Relaxed structures: AgCu3O2

Films of AgCu3O2 with (110) faces were cut to different thicknesses. Each has the bulk's composition, and bare surfaces. Indices refer to the conventional cell of the ordered crystal (Cmce). The in-plane lattice was held at the bulk's, and all atoms relaxed.

AgCu3O2 (Cmce), relaxed in LDA (GPAW):
{"group": "Cmce", "cell": {"a": 5.631, "b": 6.818, "c": 8.286}, "sites": [["Ag", "4b", 0, 0, 0.5], ["Cu", "4a", 0, 0, 0], ["Cu", "8e", 0.25, 0.2125, 0.25], ["O", "8f", 0, 0.225, 0.1144]]}

The (110) surface of AgCu3O2 (Cmce), 8.7 Å film, relaxed in LDA (GPAW):
24
Lattice="8.2876 0 0 0 4.4209 0 0 0 21.4488" pbc="T T F"
O 2.267 2.624 7.035
Cu 3.773 3.323 7.679
Ag 0.144 2.976 7.821
O 5.439 4.077 7.824
Cu 6.819 0.905 8.061
Cu 1.956 1.223 8.08
Cu 6.251 3.109 9.133
O 1.195 0.025 9.237
Ag 4.35 1.142 9.21
Cu 0.065 1.265 9.899
Cu 2.043 3.134 10.121
O 7.136 2.434 10.576
O 2.992 1.774 10.873
Cu 6.186 1.073 11.328
Cu 4.209 2.942 11.55
Ag 0.206 3.065 12.239
O 5.339 4.182 12.212
Cu 2.107 1.098 12.316
Cu 6.1 2.984 13.369
Cu 2.675 3.302 13.388
O 1.295 0.13 13.624
Ag 4.288 1.231 13.627
Cu 7.917 0.885 13.77
O 6.411 1.584 14.413
